Relaxed structures: LaAlO3

The amount of Ca in LaAlO3 was varied, by putting it in place of one La atom in cells of 40 and 20 atoms. In each cell the atoms and the lattice relaxed.

Ca substituting for La in LaAlO3 (Imma), 12.5% Ca, relaxed in r2SCAN (VASP):
{"group": "Fmm2", "cell": {"a": 10.68, "b": 15.125, "c": 10.707}, "sites": [["Al", "8c", 0, 0.1239, 0.3768], ["Al", "8c", 0, 0.1241, 0.8734], ["Al", "16e", 0.2484, 0.124, 0.6249], ["Ca", "4a", 0, 0, 0.6255], ["La", "4a", 0, 0, 0.1254], ["La", "8b", 0.25, 0.25, 0.3749], ["La", "8c", 0, 0.2488, 0.6249], ["La", "8d", 0.2499, 0, 0.8749], ["O", "4a", 0, 0, 0.3912], ["O", "4a", 0, 0, 0.8929], ["O", "8b", 0.25, 0.25, 0.1407], ["O", "8c", 0, 0.25, 0.3593], ["O", "8d", 0.2484, 0, 0.1087], ["O", "16e", 0.1249, 0.133, 0.0001], ["O", "16e", 0.1249, 0.1172, 0.25], ["O", "16e", 0.1254, 0.1173, 0.7503], ["O", "16e", 0.1259, 0.134, 0.4992]]}

Ca substituting for La in LaAlO3 (Imma), 12.5% Ca, relaxed in PBEsol (VASP):
{"group": "Fmm2", "cell": {"a": 10.644, "b": 15.063, "c": 10.705}, "sites": [["Al", "8c", 0, 0.1238, 0.3768], ["Al", "8c", 0, 0.1242, 0.8734], ["Al", "16e", 0.2486, 0.1241, 0.6249], ["Ca", "4a", 0, 0, 0.6267], ["La", "4a", 0, 0, 0.1258], ["La", "8b", 0.25, 0.25, 0.3752], ["La", "8c", 0, 0.2488, 0.6245], ["La", "8d", 0.2498, 0, 0.8744], ["O", "4a", 0, 0, 0.3972], ["O", "4a", 0, 0, 0.8979], ["O", "8b", 0.25, 0.25, 0.1455], ["O", "8c", 0, 0.2499, 0.3543], ["O", "8d", 0.2478, 0, 0.1035], ["O", "16e", 0.1248, 0.1358, 0], ["O", "16e", 0.1248, 0.1145, 0.25], ["O", "16e", 0.1255, 0.1146, 0.7503], ["O", "16e", 0.126, 0.137, 0.499]]}

Ca substituting for La in LaAlO3 (Imma), 25% Ca, spin-polarized, relaxed in r2SCAN (VASP):
20
Lattice="5.3269 0 0 0 0 -5.3319 0 7.5506 0" pbc="T T T"
O 2.663 1.888 -5.26
Ca 0 5.663 -5.33
O 1.336 3.819 -3.995
O 3.991 3.819 -3.995
O 1.336 7.507 -3.995
O 3.991 7.507 -3.995
O 0 1.888 -2.737
La 2.663 1.888 -2.665
Al 0 3.803 -2.665
La 2.663 5.663 -2.668
Al 0 7.523 -2.665
O 0 5.663 -2.583
O 1.338 0.064 -1.34
O 3.989 0.064 -1.34
O 1.338 3.711 -1.34
O 3.989 3.711 -1.34
O 2.663 5.663 -0.074
La 0 1.888 0
Al 2.663 3.803 0
Al 2.663 7.523 0

Ca substituting for La in LaAlO3 (Imma), 25% Ca, spin-polarized, relaxed in PBEsol (VASP):
20
Lattice="5.2955 0 0 0 0 -5.3392 0 7.5401 0" pbc="T T T"
Ca 0 5.655 -5.329
O 2.648 1.885 -5.135
O 1.326 3.913 -4.002
O 3.97 3.913 -4.002
O 1.326 7.397 -4.002
O 3.97 7.397 -4.002
O 0 1.885 -2.875
La 2.648 1.885 -2.669
Al 0 3.799 -2.669
La 2.648 5.655 -2.674
Al 0 7.511 -2.669
O 0 5.655 -2.426
O 1.333 0.168 -1.345
O 3.963 0.168 -1.345
O 1.333 3.602 -1.345
O 3.963 3.602 -1.345
O 2.648 5.655 -0.217
La 0 1.885 -0.002
Al 2.648 3.799 -0.001
Al 2.648 7.511 -0.001
